HfRh3In2 (Cmmm)

This crystal was modelled from TiRh3In2 (Cmmm) by replacing Ti by Hf.

Method
We optimised the atoms and lattice with plane-wave r2SCAN in VASP, keeping the symmetry. For comparison we relaxed it with PBEsol (VASP) and the machine-learned potential MACE-MPA-0.

Computing times, on virtual CPUs of a shared Intel Xeon server
Method | k-points | One run
r2SCAN (VASP) | 9×9×5 | 3.4 min on 16 CPUs
PBEsol (VASP) | 9×9×5 | 2.9 min on 6 CPUs
MACE-MPA-0 | n/a | under 1 s on 1 CPU
One run is the wall time to compute the 12-atom cell from scratch, at fixed geometry with those k-points, plus any analysis of its bands, orbitals and charges, which differs between methods.

Optical values are for the mean permittivity over polarisations, from direct transitions, broadened by 0.1 eV or more, and lack excitons, local fields and phonons. They have a k-mesh of their own (12×12×8), which can leave them a few per cent off. Free electrons have Gaussian fillings of 0.2 eV here, and an assumed damping of 0.1 eV. In tests on known metals, the reflectance of orange or red light was typically 5 points off, but up to 30 in coloured ones such as copper and gold. In tests on known crystals, the index and extinction at 193 nm were typically 0.1 off, and at times 0.6. The density of states is a broadened average over interpolated bands, and can be 20% or more from the value at the Fermi level itself.

Structure
{"space_group": "Cmmm (No. 65)", "abc_angstrom": [4.447, 13.321, 6.766], "angles": [90, 90, 90], "sites": [["Hf", "4i", 0, 0.1614, 0], ["Rh", "4k", 0, 0, 0.2535], ["Rh", "8n", 0, 0.3306, 0.2367], ["In", "2b", 0, 0.5, 0], ["In", "2c", 0, 0.5, 0.5], ["In", "4j", 0, 0.1694, 0.5]]}

Properties
Property | Method and value
Formation energy (eV/atom) | r2SCAN gives −0.743, PBEsol gives −0.664, MACE-MPA-0 gives −0.671
Volume per atom (Å³) | r2SCAN gives 16.70, PBEsol gives 16.40, MACE-MPA-0 gives 17.02
Reflectance at 589 nm (%) | r2SCAN gives 44.9, PBEsol gives 46.6
Refractive index at 589 nm | r2SCAN gives 3.36, PBEsol gives 3.59
Extinction coefficient at 193 nm | r2SCAN gives 2.08, PBEsol gives 2.27
Bulk modulus (GPa) | MACE-MPA-0 gives 132
Density of states within 0.4 eV of E_F (states/eV per atom) | r2SCAN gives 0.45, PBEsol gives 0.47

It has no band gap in r2SCAN, and the states at the Fermi level are mainly Rh d.

Stability
At 0 K, MACE-MPA-0 finds no imaginary vibration in a supercell of 24 atoms.